Relaxed structures: C8H6S2

A uniaxial stress strained C8H6S2 along [001]. Positive strain is tensile. The atoms and the rest of the lattice relaxed, so that the only stress is the imposed one.

C8H6S2 (P21/c), relaxed in HSE06+D3 (VASP):
{"group": "P2_1/c", "cell": {"a": 8.541, "b": 5.817, "c": 8.203, "beta": 109.75}, "sites": [["C", "4e", 0.0781, 0.5241, 0.0674], ["C", "4e", 0.1216, 0.7124, 0.1746], ["C", "4e", 0.2862, 0.7006, 0.2927], ["C", "4e", 0.3661, 0.5045, 0.2736], ["H", "4e", 0.0382, 0.6454, 0.6689], ["H", "4e", 0.3422, 0.6678, 0.8877], ["H", "4e", 0.4912, 0.0503, 0.8452], ["S", "4e", 0.2415, 0.1658, 0.6136]]}

C8H6S2 (P21/c), -1.5% uniaxial strain along [001], relaxed in HSE06+D3 (VASP):
{"group": "P2_1/c", "cell": {"a": 8.593, "b": 5.853, "c": 8.058, "beta": 109.63}, "sites": [["C", "4e", 0.0782, 0.5247, 0.0672], ["C", "4e", 0.1234, 0.7146, 0.173], ["C", "4e", 0.2877, 0.7038, 0.2906], ["C", "4e", 0.3658, 0.5069, 0.2726], ["H", "4e", 0.0413, 0.6428, 0.6665], ["H", "4e", 0.3448, 0.6635, 0.8848], ["H", "4e", 0.4903, 0.0473, 0.8444], ["S", "4e", 0.2398, 0.1653, 0.6142]]}

C8H6S2 (P21/c), -1.5% uniaxial strain along [001], relaxed in rVV10 (our DFT code):
{"group": "P2_1/c", "cell": {"a": 8.445, "b": 5.758, "c": 7.916, "beta": 108.59}, "sites": [["C", "4e", 0.0786, 0.5249, 0.0677], ["C", "4e", 0.1246, 0.719, 0.1759], ["C", "4e", 0.2907, 0.7074, 0.2953], ["C", "4e", 0.3715, 0.5059, 0.2774], ["H", "4e", 0.0411, 0.6347, 0.6694], ["H", "4e", 0.3479, 0.6565, 0.8907], ["H", "4e", 0.4976, 0.0501, 0.85], ["S", "4e", 0.2443, 0.1733, 0.6148]]}

C8H6S2 (P21/c), -1.5% uniaxial strain along [001], relaxed in r2SCAN+D3(BJ) (our DFT code):
{"group": "P2_1/c", "cell": {"a": 8.4, "b": 5.815, "c": 7.885, "beta": 108.65}, "sites": [["C", "4e", 0.0789, 0.5248, 0.0676], ["C", "4e", 0.1249, 0.7165, 0.1749], ["C", "4e", 0.2911, 0.7048, 0.2941], ["C", "4e", 0.3712, 0.5058, 0.2763], ["H", "4e", 0.0414, 0.6394, 0.6679], ["H", "4e", 0.3488, 0.6613, 0.8892], ["H", "4e", 0.497, 0.0496, 0.8491], ["S", "4e", 0.2435, 0.1699, 0.6154]]}

C8H6S2 (P21/c), -0.75% uniaxial strain along [001], relaxed in HSE06+D3 (VASP):
{"group": "P2_1/c", "cell": {"a": 8.607, "b": 5.816, "c": 8.12, "beta": 109.95}, "sites": [["C", "4e", 0.0783, 0.5241, 0.0674], ["C", "4e", 0.1232, 0.713, 0.1751], ["C", "4e", 0.2877, 0.7013, 0.2926], ["C", "4e", 0.3662, 0.5048, 0.2725], ["H", "4e", 0.0407, 0.6447, 0.6702], ["H", "4e", 0.3447, 0.6668, 0.8881], ["H", "4e", 0.4909, 0.0499, 0.8436], ["S", "4e", 0.2403, 0.1661, 0.6124]]}

C8H6S2 (P21/c), -0.75% uniaxial strain along [001], relaxed in rVV10 (our DFT code):
{"group": "P2_1/c", "cell": {"a": 8.418, "b": 5.743, "c": 7.976, "beta": 108.66}, "sites": [["C", "4e", 0.0786, 0.5247, 0.0678], ["C", "4e", 0.1239, 0.7179, 0.1769], ["C", "4e", 0.2902, 0.7058, 0.2965], ["C", "4e", 0.3718, 0.5047, 0.2779], ["H", "4e", 0.0397, 0.6361, 0.671], ["H", "4e", 0.3469, 0.6587, 0.8925], ["H", "4e", 0.4981, 0.0516, 0.8504], ["S", "4e", 0.2452, 0.1734, 0.6145]]}

C8H6S2 (P21/c), -0.75% uniaxial strain along [001], relaxed in r2SCAN+D3(BJ) (our DFT code):
{"group": "P2_1/c", "cell": {"a": 8.372, "b": 5.796, "c": 7.944, "beta": 108.65}, "sites": [["C", "4e", 0.0788, 0.5246, 0.0676], ["C", "4e", 0.1241, 0.7163, 0.1751], ["C", "4e", 0.2903, 0.7042, 0.2946], ["C", "4e", 0.3711, 0.5048, 0.2771], ["H", "4e", 0.0402, 0.6393, 0.6679], ["H", "4e", 0.3475, 0.6621, 0.8898], ["H", "4e", 0.497, 0.051, 0.85], ["S", "4e", 0.2441, 0.1705, 0.6158]]}

C8H6S2 (P21/c), +0.75% uniaxial strain along [001], relaxed in HSE06+D3 (VASP):
{"group": "P2_1/c", "cell": {"a": 8.479, "b": 5.814, "c": 8.24, "beta": 109.61}, "sites": [["C", "4e", 0.0781, 0.5239, 0.0677], ["C", "4e", 0.1211, 0.7123, 0.1744], ["C", "4e", 0.2858, 0.6998, 0.2933], ["C", "4e", 0.3664, 0.5031, 0.2754], ["H", "4e", 0.0372, 0.6451, 0.6678], ["H", "4e", 0.3415, 0.6686, 0.888], ["H", "4e", 0.4918, 0.0521, 0.8477], ["S", "4e", 0.2422, 0.1669, 0.6154]]}

C8H6S2 (P21/c), +0.75% uniaxial strain along [001], relaxed in rVV10 (our DFT code):
{"group": "P2_1/c", "cell": {"a": 8.353, "b": 5.727, "c": 8.096, "beta": 108.79}, "sites": [["C", "4e", 0.0786, 0.5247, 0.0681], ["C", "4e", 0.1224, 0.7176, 0.1769], ["C", "4e", 0.2892, 0.7053, 0.2973], ["C", "4e", 0.3725, 0.5044, 0.2798], ["H", "4e", 0.037, 0.6364, 0.6702], ["H", "4e", 0.345, 0.6593, 0.8929], ["H", "4e", 0.4996, 0.052, 0.8529], ["S", "4e", 0.2471, 0.1734, 0.6163]]}

C8H6S2 (P21/c), +0.75% uniaxial strain along [001], relaxed in r2SCAN+D3(BJ) (our DFT code):
{"group": "P2_1/c", "cell": {"a": 8.298, "b": 5.781, "c": 8.064, "beta": 108.6}, "sites": [["C", "4e", 0.0786, 0.5243, 0.0679], ["C", "4e", 0.1223, 0.7152, 0.1754], ["C", "4e", 0.2886, 0.7023, 0.2957], ["C", "4e", 0.3711, 0.503, 0.2788], ["H", "4e", 0.0372, 0.6405, 0.6678], ["H", "4e", 0.3448, 0.6645, 0.8909], ["H", "4e", 0.4976, 0.0532, 0.8522], ["S", "4e", 0.2456, 0.1711, 0.617]]}

C8H6S2 (P21/c), +1.5% uniaxial strain along [001], relaxed in HSE06+D3 (VASP):
{"group": "P2_1/c", "cell": {"a": 8.429, "b": 5.81, "c": 8.301, "beta": 109.46}, "sites": [["C", "4e", 0.078, 0.5238, 0.0678], ["C", "4e", 0.1198, 0.712, 0.174], ["C", "4e", 0.2845, 0.6993, 0.2934], ["C", "4e", 0.3661, 0.5027, 0.2764], ["H", "4e", 0.0352, 0.6452, 0.6667], ["H", "4e", 0.3395, 0.6692, 0.8878], ["H", "4e", 0.4918, 0.0526, 0.8491], ["S", "4e", 0.243, 0.167, 0.6165]]}

C8H6S2 (P21/c), +1.5% uniaxial strain along [001], relaxed in rVV10 (our DFT code):
{"group": "P2_1/c", "cell": {"a": 8.316, "b": 5.715, "c": 8.156, "beta": 108.7}, "sites": [["C", "4e", 0.0784, 0.5244, 0.0682], ["C", "4e", 0.1213, 0.717, 0.177], ["C", "4e", 0.288, 0.7039, 0.2978], ["C", "4e", 0.372, 0.5028, 0.2807], ["H", "4e", 0.0354, 0.6368, 0.67], ["H", "4e", 0.3432, 0.6609, 0.8934], ["H", "4e", 0.4992, 0.054, 0.8541], ["S", "4e", 0.2475, 0.1741, 0.6169]]}

C8H6S2 (P21/c), +1.5% uniaxial strain along [001], relaxed in r2SCAN+D3(BJ) (our DFT code):
{"group": "P2_1/c", "cell": {"a": 8.255, "b": 5.774, "c": 8.124, "beta": 108.52}, "sites": [["C", "4e", 0.0785, 0.5241, 0.068], ["C", "4e", 0.1213, 0.7148, 0.1754], ["C", "4e", 0.2876, 0.7014, 0.2961], ["C", "4e", 0.371, 0.5021, 0.2797], ["H", "4e", 0.0355, 0.6408, 0.6674], ["H", "4e", 0.3432, 0.6656, 0.8911], ["H", "4e", 0.4978, 0.0543, 0.8534], ["S", "4e", 0.2463, 0.1714, 0.6178]]}

C8H6S2 (P21/c), +1.5% uniaxial strain along [001], other dimensions held, relaxed in HSE06+D3 (VASP):
{"group": "P2_1/c", "cell": {"a": 8.559, "b": 5.827, "c": 8.303, "beta": 109.98}, "sites": [["C", "4e", 0.0778, 0.5241, 0.0674], ["C", "4e", 0.1206, 0.7123, 0.1735], ["C", "4e", 0.2846, 0.7005, 0.2919], ["C", "4e", 0.3648, 0.5046, 0.2743], ["H", "4e", 0.0371, 0.6456, 0.6668], ["H", "4e", 0.3401, 0.668, 0.8861], ["H", "4e", 0.4896, 0.05, 0.8464], ["S", "4e", 0.2412, 0.1655, 0.6152]]}

C8H6S2 (P21/c), +1.5% uniaxial strain along [001], other dimensions held, relaxed in rVV10 (our DFT code):
{"group": "P2_1/c", "cell": {"a": 8.346, "b": 5.751, "c": 8.157, "beta": 108.46}, "sites": [["C", "4e", 0.078, 0.5245, 0.0679], ["C", "4e", 0.1207, 0.7167, 0.1756], ["C", "4e", 0.2865, 0.7043, 0.296], ["C", "4e", 0.3702, 0.504, 0.2794], ["H", "4e", 0.0352, 0.6378, 0.6684], ["H", "4e", 0.3413, 0.6609, 0.8909], ["H", "4e", 0.4968, 0.0522, 0.8526], ["S", "4e", 0.2464, 0.1729, 0.6168]]}

C8H6S2 (P21/c), +1.5% uniaxial strain along [001], other dimensions held, relaxed in r2SCAN+D3(BJ) (our DFT code):
{"group": "P2_1/c", "cell": {"a": 8.306, "b": 5.812, "c": 8.125, "beta": 108.57}, "sites": [["C", "4e", 0.0782, 0.5244, 0.0678], ["C", "4e", 0.1211, 0.7145, 0.1745], ["C", "4e", 0.2869, 0.7021, 0.2946], ["C", "4e", 0.3698, 0.5041, 0.2785], ["H", "4e", 0.0357, 0.6422, 0.6663], ["H", "4e", 0.3424, 0.6652, 0.889], ["H", "4e", 0.4962, 0.0514, 0.8519], ["S", "4e", 0.2454, 0.1695, 0.6175]]}
